Relaxed structures: Ni2GeSi

In Ni2GeSi, every Ni atom was replaced by Ru or Pd. Each began in the structure of Ni2GeSi, and the atoms and the lattice relaxed within its symmetry.

Ni2GeSi (P21), relaxed in vdW-DF3-opt1 (Quantum ESPRESSO):
{"group": "P2_1", "cell": {"a": 4.623, "b": 4.493, "c": 4.66, "beta": 92.17}, "sites": [["Ge", "2a", 0.1505, 0.1493, 0.5899], ["Ni", "2a", 0.1554, 0.3637, 0.0821], ["Ni", "2a", 0.3734, 0.6406, 0.6045], ["Si", "2a", 0.3462, 0.8464, 0.0799]]}

Ni2GeSi (P21), relaxed in vdW-DF (SIESTA) (doubtful: it relaxed to a cell whose proportions differ from the given one's by over 8%):
{"group": "P2_1", "cell": {"a": 4.684, "b": 4.515, "c": 5.181, "beta": 93.87}, "sites": [["Ge", "2a", 0.147, 0.1429, 0.5871], ["Ni", "2a", 0.1593, 0.3673, 0.0544], ["Ni", "2a", 0.3991, 0.6348, 0.6302], ["Si", "2a", 0.3417, 0.8549, 0.0567]]}

Ru2GeSi (P21), relaxed in vdW-DF3-opt1 (Quantum ESPRESSO):
{"group": "P2_1", "cell": {"a": 4.776, "b": 4.784, "c": 4.793, "beta": 90.95}, "sites": [["Ge", "2a", 0.164, 0.6613, 0.5885], ["Ru", "2a", 0.1308, 0.8737, 0.1173], ["Ru", "2a", 0.3734, 0.129, 0.6261], ["Si", "2a", 0.338, 0.3361, 0.0827]]}

Ru2GeSi (P21), relaxed in vdW-DF (SIESTA):
{"group": "P2_1", "cell": {"a": 4.9, "b": 4.906, "c": 4.922, "beta": 91.26}, "sites": [["Ge", "2a", 0.1658, 0.6617, 0.5877], ["Ru", "2a", 0.1273, 0.8783, 0.12], ["Ru", "2a", 0.3774, 0.1254, 0.6323], ["Si", "2a", 0.3354, 0.3346, 0.0807]]}

Pd2GeSi (P21), relaxed in r2SCAN (VASP):
{"group": "P2_1", "cell": {"a": 4.915, "b": 4.639, "c": 5.503, "beta": 96.13}, "sites": [["Ge", "2a", 0.1373, 0.1282, 0.5835], ["Pd", "2a", 0.167, 0.3805, 0.0344], ["Pd", "2a", 0.4086, 0.6212, 0.6292], ["Si", "2a", 0.3385, 0.8702, 0.027]]}

Pd2GeSi (P21), relaxed in vdW-DF3-opt1 (Quantum ESPRESSO) (doubtful: it relaxed to a cell whose proportions differ from the given one's by over 8%):
{"group": "P2_1", "cell": {"a": 4.988, "b": 4.731, "c": 5.196, "beta": 97.09}, "sites": [["Ge", "2a", 0.1454, 0.1409, 0.5717], ["Pd", "2a", 0.1746, 0.3696, 0.0458], ["Pd", "2a", 0.3847, 0.6334, 0.6076], ["Si", "2a", 0.3342, 0.8562, 0.0555]]}

Pd2GeSi (P21), held on the lattice of Ni2GeSi, relaxed in r2SCAN (VASP):
{"group": "P2_1", "cell": {"a": 4.584, "b": 4.523, "c": 4.613, "beta": 91.32}, "sites": [["Ge", "2a", 0.1473, 0.1505, 0.5922], ["Pd", "2a", 0.1573, 0.3508, 0.0838], ["Pd", "2a", 0.3582, 0.6536, 0.5971], ["Si", "2a", 0.3499, 0.8451, 0.0902]]}

Pd2GeSi (P21), held on the lattice of Ni2GeSi, relaxed in vdW-DF3-opt1 (Quantum ESPRESSO):
{"group": "P2_1", "cell": {"a": 4.623, "b": 4.493, "c": 4.66, "beta": 92.18}, "sites": [["Ge", "2a", 0.1443, 0.1487, 0.5876], ["Pd", "2a", 0.1596, 0.3538, 0.0776], ["Pd", "2a", 0.3623, 0.6516, 0.5944], ["Si", "2a", 0.3487, 0.8459, 0.0857]]}

Pd2GeSi (P21), held on the lattice of Ni2GeSi, relaxed in vdW-DF (SIESTA) (doubtful: it relaxed to a cell whose proportions differ from the given one's by over 8%):
{"group": "P2_1", "cell": {"a": 4.683, "b": 4.515, "c": 5.178, "beta": 93.74}, "sites": [["Ge", "2a", 0.1359, 0.1598, 0.5961], ["Pd", "2a", 0.151, 0.3453, 0.081], ["Pd", "2a", 0.3802, 0.6595, 0.6126], ["Si", "2a", 0.357, 0.8354, 0.0813]]}
